Relaxed structures: Cd2Zn3S2Se3

Films of Cd2Zn3S2Se3 with (11-20) faces were cut to different thicknesses. Each has the bulk's composition, and bare surfaces. Indices refer to the conventional cell of the ordered crystal (R3m). The in-plane lattice was held at the bulk's, and all atoms relaxed.

Cd2Zn3S2Se3 (R3m), relaxed in PBEsol:
{"group": "R3m", "cell": {"a": 4.022, "c": 49.759}, "sites": [["Cd", "3a", 0, 0, 0.1987], ["Cd", "3a", 0, 0, 0.3985], ["S", "3a", 0, 0, 0.3479], ["S", "3a", 0, 0, 0.7504], ["Se", "3a", 0, 0, 0.1462], ["Se", "3a", 0, 0, 0.5544], ["Se", "3a", 0, 0, 0.9523], ["Zn", "3a", 0, 0, 0.0014], ["Zn", "3a", 0, 0, 0.6032], ["Zn", "3a", 0, 0, 0.7968]]}

Cd2Zn3S2Se3 (R3m), relaxed in r2SCAN+D4:
{"group": "R3m", "cell": {"a": 4.033, "c": 49.982}, "sites": [["Cd", "3a", 0, 0, 0.1987], ["Cd", "3a", 0, 0, 0.3985], ["S", "3a", 0, 0, 0.3478], ["S", "3a", 0, 0, 0.7506], ["Se", "3a", 0, 0, 0.1462], ["Se", "3a", 0, 0, 0.5546], ["Se", "3a", 0, 0, 0.9523], ["Zn", "3a", 0, 0, 0.0012], ["Zn", "3a", 0, 0, 0.6032], ["Zn", "3a", 0, 0, 0.7969]]}

The (11-20) surface of Cd2Zn3S2Se3 (R3m), 4.0 Å film, relaxed in HSE06:
20
Lattice="16.9229 -0.0043 0 -0.9778 6.984 0 0 0 15.0111" pbc="T T F"
Se 4.719 6.691 6.105
Se 8.916 2.714 6.328
S 11.697 5.441 6.309
Se 1.881 3.868 6.361
S 15.87 1.254 6.581
Zn 2.631 6.035 7.105
Cd 13.577 0.565 7.219
Cd 6.586 1.904 7.153
Zn -0.291 3.315 7.22
Zn 9.664 4.857 7.159
Cd 13.088 4.057 7.792
Zn -0.78 6.807 7.791
Zn 10.152 1.365 7.852
Zn 3.12 2.543 7.906
Cd 6.097 5.396 7.858
S 15.381 4.746 8.43
Se 2.37 0.376 8.65
S 12.186 1.949 8.702
Se 8.427 6.206 8.683
Se 5.208 3.199 8.906

The (11-20) surface of Cd2Zn3S2Se3 (R3m), 4.0 Å film, relaxed in PBEsol:
20
Lattice="16.7489 0.0004 0 -0.9658 6.8992 0 0 0 15.0111" pbc="T T F"
Se 4.66 6.618 6.093
Se 8.827 2.685 6.323
S 11.573 5.377 6.294
Se 1.862 3.821 6.352
S 15.713 1.24 6.569
Zn 2.607 5.963 7.119
Cd 13.44 0.561 7.235
Cd 6.519 1.884 7.178
Zn -0.285 3.272 7.23
Zn 9.57 4.802 7.172
Zn 10.053 1.352 7.839
Cd 12.957 4.01 7.776
Cd 6.036 5.333 7.833
Zn -0.767 6.722 7.781
Zn 3.089 2.514 7.892
S 15.231 4.69 8.442
Se 2.345 0.371 8.659
S 12.056 1.928 8.717
Se 8.344 6.135 8.688
Se 5.143 3.168 8.918

The (11-20) surface of Cd2Zn3S2Se3 (R3m), 4.0 Å film, relaxed in r2SCAN:
20
Lattice="16.8806 0.0026 0 -0.9725 6.9462 0 0 0 15.0111" pbc="T T F"
Se 4.695 6.655 6.09
Se 8.896 2.708 6.338
S 11.657 5.42 6.292
Se 1.881 3.843 6.37
S 15.836 1.263 6.591
Zn 2.631 5.999 7.107
Cd 13.545 0.564 7.238
Cd 6.57 1.887 7.174
Zn -0.28 3.302 7.23
Zn 9.646 4.839 7.163
Zn 10.132 1.366 7.848
Cd 13.059 4.037 7.773
Cd 6.084 5.36 7.838
Zn -0.766 6.775 7.781
Zn 3.118 2.525 7.904
S 15.35 4.737 8.42
Se 2.367 0.369 8.641
S 12.143 1.947 8.719
Se 8.41 6.181 8.673
Se 5.181 3.182 8.921

The (11-20) surface of Cd2Zn3S2Se3 (R3m), 4.0 Å film, relaxed in r2SCAN+D4:
20
Lattice="16.823 0.0042 0 -0.9685 6.9178 0 0 0 15.0111" pbc="T T F"
Se 4.68 6.63 6.08
Se 8.867 2.695 6.327
S 11.616 5.403 6.282
Se 1.879 3.821 6.359
S 15.785 1.253 6.579
Zn 2.623 5.974 7.105
Cd 13.496 0.57 7.239
Cd 6.545 1.885 7.174
Zn -0.278 3.286 7.227
Zn 9.611 4.822 7.16
Cd 13.011 4.029 7.772
Cd 6.061 5.343 7.837
Zn -0.762 6.745 7.784
Zn 10.095 1.363 7.851
Zn 3.108 2.515 7.906
S 15.301 4.712 8.432
Se 2.363 0.363 8.652
S 12.1 1.944 8.73
Se 8.383 6.154 8.684
Se 5.164 3.171 8.931

The (11-20) surface of Cd2Zn3S2Se3 (R3m), 6.0 Å film, relaxed in HSE06:
30
Lattice="16.9229 -0.0043 0 -0.9778 6.984 0 0 0 17.0221" pbc="T T F"
Se 4.827 6.537 6.151
S 11.873 5.261 6.329
Se 9.12 2.515 6.352
Se 1.888 3.831 6.379
S 15.983 1.165 6.545
Cd 6.634 1.927 6.707
Cd 13.603 0.567 6.798
Zn 9.73 4.771 6.89
Zn 2.59 6.076 6.867
Zn -0.37 3.335 6.991
Zn 16.8 0.127 8.511
Se 2.362 0.423 8.511
Zn 9.932 1.601 8.511
S 12.288 1.859 8.511
Zn 2.755 2.907 8.511
Se 5.224 3.18 8.511
Cd 12.848 4.336 8.511
S 15.408 4.696 8.511
Cd 5.797 5.751 8.511
Se 8.48 6.102 8.511
Zn -0.37 3.335 10.031
Zn 9.73 4.771 10.132
Cd 13.603 0.567 10.224
Zn 2.59 6.076 10.156
Cd 6.634 1.927 10.315
S 15.983 1.165 10.477
Se 1.888 3.831 10.643
Se 9.12 2.515 10.67
S 11.873 5.261 10.693
Se 4.827 6.537 10.871

The (11-20) surface of Cd2Zn3S2Se3 (R3m), 6.0 Å film, relaxed in PBEsol:
30
Lattice="16.7489 0.0004 0 -0.9658 6.8992 0 0 0 17.0221" pbc="T T F"
Se 4.777 6.446 6.151
S 11.748 5.189 6.326
Se 9.04 2.483 6.361
Se 1.868 3.782 6.386
S 15.839 1.151 6.551
Cd 6.579 1.891 6.764
Cd 13.482 0.548 6.852
Zn 9.637 4.712 6.942
Zn 2.575 5.996 6.915
Zn -0.36 3.291 7.045
Zn 16.62 0.137 8.511
Se 2.328 0.432 8.511
Zn 9.821 1.602 8.511
S 12.149 1.85 8.511
Zn 2.703 2.888 8.511
Se 5.146 3.155 8.511
Cd 12.699 4.307 8.511
S 15.237 4.663 8.511
Cd 5.718 5.708 8.511
Se 8.38 6.049 8.511
Zn -0.36 3.291 9.977
Zn 9.637 4.712 10.08
Zn 2.575 5.996 10.107
Cd 13.482 0.548 10.17
Cd 6.579 1.891 10.258
S 15.839 1.151 10.471
Se 1.868 3.782 10.636
Se 9.04 2.483 10.661
S 11.748 5.189 10.696
Se 4.777 6.446 10.871

The (11-20) surface of Cd2Zn3S2Se3 (R3m), 6.0 Å film, relaxed in r2SCAN:
30
Lattice="16.8806 0.0026 0 -0.9725 6.9462 0 0 0 17.0221" pbc="T T F"
Se 4.805 6.497 6.144
S 11.835 5.231 6.32
Se 9.105 2.506 6.361
Se 1.88 3.813 6.388
S 15.96 1.167 6.553
Cd 6.622 1.915 6.728
Cd 13.581 0.565 6.818
Zn 9.716 4.744 6.917
Zn 2.592 6.037 6.892
Zn -0.358 3.314 7.023
Zn 16.763 0.136 8.511
Se 2.355 0.424 8.511
Zn 9.904 1.601 8.511
S 12.244 1.858 8.511
Zn 2.737 2.896 8.511
Se 5.19 3.169 8.511
Cd 12.811 4.331 8.511
S 15.372 4.687 8.511
Cd 5.773 5.739 8.511
Se 8.46 6.077 8.511
Zn -0.358 3.314 9.999
Zn 9.716 4.744 10.105
Zn 2.592 6.037 10.13
Cd 13.581 0.565 10.204
Cd 6.622 1.915 10.294
S 15.96 1.167 10.469
Se 1.88 3.813 10.634
Se 9.105 2.506 10.661
S 11.835 5.231 10.702
Se 4.805 6.497 10.878

The (11-20) surface of Cd2Zn3S2Se3 (R3m), 6.0 Å film, relaxed in r2SCAN+D4:
30
Lattice="16.823 0.0042 0 -0.9685 6.9178 0 0 0 17.0221" pbc="T T F"
Se 4.794 6.468 6.14
S 11.799 5.208 6.315
Se 9.077 2.49 6.357
Se 1.877 3.794 6.385
S 15.909 1.158 6.551
Cd 6.596 1.913 6.728
Cd 13.532 0.568 6.817
Zn 9.682 4.725 6.916
Zn 2.585 6.015 6.891
Zn -0.358 3.301 7.022
Zn 16.704 0.135 8.511
Se 2.348 0.422 8.511
Zn 9.866 1.596 8.511
S 12.2 1.854 8.511
Zn 2.723 2.887 8.511
Se 5.171 3.159 8.511
Cd 12.764 4.322 8.511
S 15.319 4.669 8.511
Cd 5.751 5.725 8.511
Se 8.431 6.051 8.511
Zn -0.358 3.301 10
Zn 9.682 4.725 10.106
Zn 2.585 6.015 10.131
Cd 13.532 0.568 10.205
Cd 6.596 1.913 10.294
S 15.909 1.158 10.471
Se 1.877 3.794 10.638
Se 9.077 2.49 10.665
S 11.799 5.208 10.707
Se 4.794 6.468 10.882

The (11-20) surface of Cd2Zn3S2Se3 (R3m), 8.0 Å film, relaxed in HSE06:
40
Lattice="16.9229 -0.0043 0 -0.9778 6.984 0 0 0 19.0332" pbc="T T F"
Se 4.769 6.568 6.007
Se 9.135 2.514 6.316
S 11.87 5.277 6.251
Se 1.887 3.823 6.359
S 15.978 1.164 6.592
Cd 6.672 1.87 6.772
Cd 13.616 0.527 6.933
Zn 9.773 4.746 6.95
Zn 2.61 6.046 6.93
Zn -0.317 3.302 7.136
Cd 5.89 5.67 8.204
Cd 12.917 4.28 8.308
Zn 16.84 0.061 8.439
Zn 9.98 1.538 8.389
Zn 2.844 2.829 8.37
Se 8.515 6.069 8.534
Se 2.383 0.38 8.562
S 12.312 1.839 8.599
Se 5.286 3.14 8.554
S 15.442 4.66 8.589
S 15.931 1.168 10.445
S 11.823 5.331 10.435
Se 9.004 2.577 10.5
Se 1.894 3.872 10.471
Se 4.797 6.632 10.479
Zn 16.352 3.553 10.594
Zn 9.491 5.03 10.644
Cd 13.406 0.788 10.725
Zn 2.355 6.321 10.663
Cd 6.378 2.178 10.83
Zn -0.806 6.794 11.898
Zn 10.262 1.254 12.083
Zn 3.098 2.554 12.104
Cd 13.127 4.019 12.1
Cd 6.183 5.362 12.262
S 15.489 4.656 12.441
Se 2.376 0.331 12.674
Se 8.646 6.006 12.717
S 12.359 1.785 12.783
Se 5.258 3.076 13.026

The (11-20) surface of Cd2Zn3S2Se3 (R3m), 8.0 Å film, relaxed in PBEsol:
40
Lattice="16.7489 0.0004 0 -0.9658 6.8992 0 0 0 19.0332" pbc="T T F"
Se 4.708 6.49 6.009
Se 9.056 2.48 6.339
S 11.747 5.213 6.255
Se 1.871 3.771 6.378
S 15.829 1.148 6.617
Cd 6.62 1.829 6.848
Cd 13.491 0.507 7.01
Zn 9.687 4.684 7.006
Zn 2.594 5.965 6.982
Zn -0.3 3.253 7.194
Cd 5.82 5.617 8.196
Cd 12.782 4.244 8.308
Zn 9.87 1.53 8.408
Zn 2.804 2.804 8.385
Zn 16.661 0.069 8.465
Se 8.422 6.005 8.549
Se 2.352 0.382 8.578
S 12.173 1.828 8.625
Se 5.22 3.111 8.581
S 15.282 4.616 8.604
S 15.765 1.166 10.429
S 11.69 5.278 10.408
Se 8.905 2.555 10.484
Se 1.869 3.832 10.455
Se 4.737 6.561 10.452
Zn 16.178 3.518 10.568
Zn 9.387 4.98 10.626
Zn 2.321 6.253 10.648
Cd 13.265 0.794 10.725
Cd 6.303 2.168 10.837
Zn -0.783 6.702 11.839
Zn 10.17 1.234 12.027
Cd 13.008 3.957 12.023
Zn 3.077 2.516 12.052
Cd 6.138 5.278 12.185
S 15.346 4.597 12.416
Se 2.354 0.322 12.655
Se 8.573 5.93 12.694
S 12.229 1.764 12.778
Se 5.191 3.04 13.024

The (11-20) surface of Cd2Zn3S2Se3 (R3m), 8.0 Å film, relaxed in r2SCAN:
40
Lattice="16.8806 0.0026 0 -0.9725 6.9462 0 0 0 19.0332" pbc="T T F"
Se 4.738 6.535 5.997
S 11.831 5.252 6.237
Se 9.123 2.503 6.337
Se 1.885 3.8 6.378
S 15.949 1.166 6.612
Cd 6.664 1.851 6.805
Cd 13.588 0.522 6.97
Zn 9.762 4.72 6.976
Zn 2.611 6.007 6.954
Zn -0.301 3.278 7.168
Cd 5.87 5.651 8.191
Cd 12.89 4.271 8.296
Zn 9.953 1.537 8.405
Zn 2.832 2.816 8.384
Zn 16.801 0.07 8.452
Se 8.496 6.042 8.533
Se 2.374 0.38 8.563
S 12.269 1.839 8.617
Se 5.26 3.127 8.567
S 15.412 4.647 8.592
S 15.899 1.174 10.441
S 11.783 5.312 10.416
Se 8.982 2.569 10.5
Se 1.888 3.853 10.47
Se 4.774 6.601 10.466
Zn 16.315 3.544 10.581
Zn 9.466 5.011 10.629
Zn 2.345 6.29 10.649
Cd 13.376 0.797 10.737
Cd 6.356 2.178 10.842
Zn -0.787 6.752 11.865
Zn 10.248 1.247 12.057
Zn 3.097 2.534 12.08
Cd 13.102 3.995 12.063
Cd 6.178 5.324 12.229
S 15.462 4.639 12.421
Se 2.371 0.327 12.655
Se 8.637 5.976 12.696
S 12.318 1.779 12.796
Se 5.225 3.062 13.036

The (11-20) surface of Cd2Zn3S2Se3 (R3m), 8.0 Å film, relaxed in r2SCAN+D4:
40
Lattice="16.823 0.0042 0 -0.9685 6.9178 0 0 0 19.0332" pbc="T T F"
Se 4.723 6.51 5.992
S 11.793 5.233 6.233
Se 9.096 2.488 6.337
Se 1.882 3.781 6.376
S 15.896 1.157 6.611
Cd 6.64 1.847 6.814
Cd 13.538 0.525 6.979
Zn 9.73 4.701 6.979
Zn 2.602 5.985 6.957
Zn -0.298 3.264 7.171
Cd 5.85 5.632 8.186
Cd 12.847 4.258 8.293
Zn 9.916 1.532 8.408
Zn 2.821 2.806 8.385
Zn 16.742 0.07 8.455
Se 8.466 6.016 8.537
Se 2.366 0.378 8.568
S 12.226 1.835 8.628
Se 5.242 3.117 8.577
S 15.361 4.628 8.597
S 15.845 1.17 10.436
S 11.742 5.294 10.406
Se 8.95 2.557 10.496
Se 1.882 3.837 10.465
Se 4.758 6.576 10.457
Zn 16.258 3.529 10.578
Zn 9.432 4.991 10.626
Zn 2.337 6.265 10.648
Cd 13.331 0.799 10.741
Cd 6.334 2.173 10.847
Zn -0.782 6.723 11.862
Zn 10.214 1.242 12.054
Zn 3.087 2.526 12.076
Cd 13.054 3.984 12.054
Cd 6.156 5.306 12.22
S 15.412 4.616 12.422
Se 2.366 0.322 12.657
Se 8.612 5.947 12.697
S 12.278 1.774 12.8
Se 5.207 3.051 13.041
